Relaxed structures: Zr3CoAl3Sn2

One point defect at a time was put into Zr3CoAl3Sn2: Al vacancy; Co-on-Sn antisite. The perfect cell has 27 atoms. Its lattice was held, and the atoms relaxed.

Zr3CoAl3Sn2 (P31m), spin-polarized, relaxed in r2SCAN:
{"group": "P31m", "cell": {"a": 7.021, "c": 3.997}, "sites": [["Al", "3c", 0, 0.2237, 0.4999], ["Co", "1a", 0, 0, 0.9999], ["Sn", "2b", "1/3", "2/3", 0.5001], ["Zr", "3c", 0, 0.6305, 0.0001]]}

Zr3CoAl3Sn2 (P31m), spin-polarized, relaxed in PBEsol:
{"group": "P31m", "cell": {"a": 6.979, "c": 3.951}, "sites": [["Al", "3c", 0, 0.2242, 0.5001], ["Co", "1a", 0, 0, 0.0002], ["Sn", "2b", "1/3", "2/3", 0.4999], ["Zr", "3c", 0, 0.6294, 0.9999]]}

Zr3CoAl3Sn2 (P31m), spin-polarized, relaxed in r2SCAN+rVV10:
{"group": "P31m", "cell": {"a": 7.0, "c": 3.987}, "sites": [["Al", "3c", 0, 0.2241, 0.4999], ["Co", "1a", 0, 0, 0.9999], ["Sn", "2b", "1/3", "2/3", 0.5001], ["Zr", "3c", 0, 0.6297, 0.0001]]}

A neutral Al vacancy in Zr3CoAl3Sn2 (P31m), 27-atom cell, spin-polarized, relaxed in r2SCAN:
26
Lattice="7.0207 0 -3.9966 3.5104 -6.0801 3.9966 -3.5104 -6.0801 -3.9966" pbc="T T T"
Al 2.704 -7.268 -6.01
Al 4.943 -5.976 -6.01
Zr 4.81 -8.33 -4.023
Zr 0.966 -6.063 -3.968
Zr 4.768 -3.868 -3.968
Co 3.554 -6.155 -3.927
Sn 3.661 -10.182 -2.018
Sn 6.988 -8.261 -2.018
Sn -0.028 -8.055 -2.013
Al 2.735 -7.497 -1.963
Al 5.126 -6.117 -1.963
Al 2.74 -4.746 -1.976
Sn -0.021 -4.066 -1.973
Sn 6.99 -4.003 -2.013
Sn 3.532 -2.015 -1.973
Zr 1.343 -9.895 -0.081
Zr 7.898 -6.11 -0.081
Zr 4.829 -8.364 0.035
Zr 0.891 -6.091 0.039
Co 3.516 -6.09 0.003
Zr 4.829 -3.817 0.039
Zr 1.272 -2.203 -0.007
Al 2.7 -7.436 1.981
Al 5.09 -6.057 1.981
Al 2.714 -4.7 1.999
Co 3.509 -6.079 3.939

A neutral Al vacancy in Zr3CoAl3Sn2 (P31m), 27-atom cell, spin-polarized, relaxed in PBEsol:
26
Lattice="6.9793 0 -3.9515 3.4896 -6.0442 3.9515 -3.4896 -6.0442 -3.9515" pbc="T T T"
Al 2.681 -7.234 -5.948
Al 4.924 -5.939 -5.948
Zr 4.781 -8.281 -3.981
Co 3.537 -6.126 -3.88
Zr 0.981 -6.008 -3.915
Zr 4.713 -3.853 -3.915
Sn 3.651 -10.122 -1.994
Sn 6.941 -8.223 -1.994
Sn -0.036 -7.999 -1.996
Sn 6.945 -3.968 -1.996
Al 2.709 -7.461 -1.926
Al 5.107 -6.076 -1.926
Al 2.716 -4.705 -1.921
Sn -0.04 -4.036 -1.946
Sn 3.515 -1.983 -1.946
Zr 1.32 -9.843 -0.088
Zr 7.865 -6.064 -0.088
Zr 4.811 -8.333 0.043
Zr 0.856 -6.055 0.042
Co 3.511 -6.082 0.001
Zr 4.816 -3.769 0.042
Zr 1.267 -2.194 -0.015
Al 2.668 -7.399 1.943
Al 5.073 -6.01 1.943
Al 2.698 -4.672 1.955
Co 3.505 -6.07 3.889

A neutral Al vacancy in Zr3CoAl3Sn2 (P31m), 27-atom cell, spin-polarized, relaxed in r2SCAN+rVV10:
26
Lattice="6.9996 0 -3.9866 3.4998 -6.0619 3.9866 -3.4998 -6.0619 -3.9866" pbc="T T T"
Al 2.693 -7.248 -5.995
Al 4.93 -5.957 -5.995
Zr 4.797 -8.309 -4.017
Zr 0.958 -6.044 -3.958
Zr 4.755 -3.852 -3.958
Co 3.541 -6.134 -3.917
Sn 3.659 -10.152 -2.014
Sn 6.963 -8.245 -2.014
Sn -0.028 -8.03 -2.01
Al 2.726 -7.479 -1.958
Al 5.114 -6.1 -1.958
Al 2.73 -4.729 -1.968
Sn -0.021 -4.054 -1.965
Sn 6.968 -3.991 -2.01
Sn 3.522 -2.009 -1.965
Zr 1.345 -9.859 -0.083
Zr 7.866 -6.094 -0.083
Zr 4.817 -8.343 0.037
Zr 0.882 -6.075 0.04
Co 3.505 -6.071 0.003
Zr 4.821 -3.802 0.04
Zr 1.27 -2.199 -0.007
Al 2.688 -7.417 1.977
Al 5.079 -6.037 1.977
Al 2.703 -4.682 1.992
Co 3.496 -6.056 3.93

A neutral Co-on-Sn antisite in Zr3CoAl3Sn2 (P31m), 27-atom cell, spin-polarized, relaxed in r2SCAN:
{"group": "R3", "cell": {"a": 12.16, "c": 11.99}, "sites": [["Al", "9b", 0.0668, 0.8074, 0.1693], ["Al", "9b", 0.0701, 0.5897, 0.166], ["Al", "9b", 0.0739, 0.8311, 0.832], ["Co", "3a", 0, 0, 0.8312], ["Co", "9b", 0.0064, 0.6722, 0.6669], ["Sn", "3a", 0, 0, 0.1705], ["Sn", "3a", 0, 0, 0.4966], ["Sn", "9b", 0.0018, 0.3402, 0.8335], ["Zr", "9b", 0.195, 0.0742, 0.9888], ["Zr", "9b", 0.1958, 0.0774, 0.6759], ["Zr", "9b", 0.2107, 0.4536, 0.0015]]}

A neutral Co-on-Sn antisite in Zr3CoAl3Sn2 (P31m), 27-atom cell, spin-polarized, relaxed in PBEsol:
{"group": "R3", "cell": {"a": 12.088, "c": 11.854}, "sites": [["Al", "9b", 0.068, 0.8087, 0.1695], ["Al", "9b", 0.0706, 0.5891, 0.166], ["Al", "9b", 0.0741, 0.8321, 0.8323], ["Co", "3a", 0, 0, 0.832], ["Co", "9b", 0.0067, 0.672, 0.667], ["Sn", "3a", 0, 0, 0.1703], ["Sn", "3a", 0, 0, 0.4956], ["Sn", "9b", 0.002, 0.3403, "5/6"], ["Zr", "9b", 0.1926, 0.0755, 0.6758], ["Zr", "9b", 0.1939, 0.0726, 0.989], ["Zr", "9b", 0.2107, 0.4536, 0.0011]]}

A neutral Co-on-Sn antisite in Zr3CoAl3Sn2 (P31m), 27-atom cell, spin-polarized, relaxed in r2SCAN+rVV10:
{"group": "R3", "cell": {"a": 12.124, "c": 11.96}, "sites": [["Al", "9b", 0.0671, 0.8078, 0.1693], ["Al", "9b", 0.0704, 0.5895, 0.166], ["Al", "9b", 0.0739, 0.831, 0.8321], ["Co", "3a", 0, 0, 0.8314], ["Co", "9b", 0.0063, 0.6723, 0.6668], ["Sn", "3a", 0, 0, 0.1704], ["Sn", "3a", 0, 0, 0.4966], ["Sn", "9b", 0.0019, 0.3402, 0.8335], ["Zr", "9b", 0.1949, 0.0738, 0.989], ["Zr", "9b", 0.1956, 0.0767, 0.6758], ["Zr", "9b", 0.2104, 0.454, 0.0015]]}
